Ca3ZnO4 (Pm-3m)

This crystal was derived from Mg3ZnO4 (Pmmm; itself made from MgO by substitution) by relaxing it anew from a structure of space group Pm-3m, then replacing Mg by Ca.

Structure relaxed by PBE in the program VASP. Also run on that structure: the hybrid HSE06@PBE (GPAW). Relaxed separately: the machine-learned potential SevenNet-l3i5.

Computing times, on virtual CPUs of a shared server
Method | k-points | One run
PBE (VASP) | 9×9×9 | not given
r2SCAN (VASP) | 9×9×9 | not given
HSE06@PBE (GPAW) | 5×5×5 | 3.7 min on 6 CPUs
SevenNet-l3i5 | n/a | under 1 s on 1 CPU
One run is the wall time to compute the 8-atom cell from scratch, at fixed geometry with those k-points, plus any analysis of its bands, orbitals and charges, which differs between methods.

A machine-learned potential finds that this structure, once disturbed, distorts and gains at least 40 meV per atom. The HSE06@PBE k-mesh misses a band edge, which was reached by a step of 0.16 eV along the PBE bands.

The crystal is cubic (Pm-3m). Its primitive cell in JSON:
{"lattice_angstrom": [[-4.7328, 0.0, 0.0], [0.0, -4.7328, 0.0], [0.0, 0.0, 4.7328]], "species": ["O", "O", "O", "O", "Ca", "Ca", "Ca", "Zn"], "fractional": [[0.5, 0.0, 0.0], [0.5, 0.5, 0.5], [0.0, 0.0, 0.5], [0.0, 0.5, 0.0], [0.0, 0.5, 0.5], [0.5, 0.0, 0.5], [0.5, 0.5, 0.0], [0.0, 0.0, 0.0]]}

Band gap (eV): PBE gives 1.01, HSE06@PBE gives 2.43
Formation energy (eV/atom): PBE gives −2.492, SevenNet-l3i5 gives −2.486
Volume per atom (Å³): PBE gives 13.25, SevenNet-l3i5 gives 13.22
Bulk modulus (GPa): SevenNet-l3i5 gives 117

In PBE the gap is nearly direct; the valence edge is mainly O p; the conduction edge is mainly Zn s.

At 0 K, SevenNet-l3i5 finds it unstable, with imaginary vibration at the zone centre (down to 188i cm⁻¹).